Crystal record: In2SbAlAs4 (P3m1)

In2SbAlAs4 was built from In2GaAlAs4 (P3m1; itself made from InAs by substitution) by replacing Ga by Sb.

Method
The geometry is from PBEsol (Quantum ESPRESSO, 50 Ry cutoff) under symmetry constraints. Values from the machine-learned potential PET-OMat-S follow a separate relaxation.

Computing times, on virtual CPUs of a shared server
Method | k-points | One run
PBEsol (Quantum ESPRESSO) | 10×10×3 | 2.8 min on 8 CPUs
r2SCAN+D3(BJ) (GPAW) | 10×10×3 | not given
HSE06 (VASP) | 5×5×2 | not given
PET-OMat-S | n/a | under 1 s on 1 CPU
One run is the wall time to compute the 8-atom cell from scratch, at fixed geometry with those k-points, plus any analysis of its bands, orbitals and charges, which differs between methods.

A machine-learned potential finds that this structure, once disturbed, distorts and gains at least 53 meV per atom. The density of states is a broadened average over interpolated bands, and can be 20% or more from the value at the Fermi level itself. The orbitals' densities at the program's own Fermi level add up to more than the PBEsol density of states. Two such values in three are over 10% too low, and some by half.

Structure
{"space_group": "P3m1 (No. 156)", "abc_angstrom": [4.493, 4.493, 12.614], "angles": [90, 90, 120], "sites": [["Al", "1b", 0.3333, 0.6667, 0.2284], ["Sb", "1a", 0, 0, 0.9887], ["As", "1b", 0.3333, 0.6667, 0.4268], ["As", "1a", 0, 0, 0.1958], ["As", "1b", 0.3333, 0.6667, 0.9686], ["As", "1a", 0, 0, 0.6996], ["In", "1b", 0.3333, 0.6667, 0.7556], ["In", "1a", 0, 0, 0.4875]]}

Properties
Property | Method and value
Formation energy (eV/atom) | PBEsol gives −0.051, PET-OMat-S gives −0.088
Volume per atom (Å³) | PBEsol gives 27.56, PET-OMat-S gives 29.17
Bulk modulus (GPa) | PET-OMat-S gives 44
Density of states at E_F (states/eV per atom) | PBEsol gives 0.11

It has no band gap in PBEsol. The tight-binding model GFN1-xTB has no result, as it failed a test of convergence.

Stability
At 0 K, PET-OMat-S finds it unstable, with imaginary vibration in a supercell of 32 atoms (down to 35i cm⁻¹).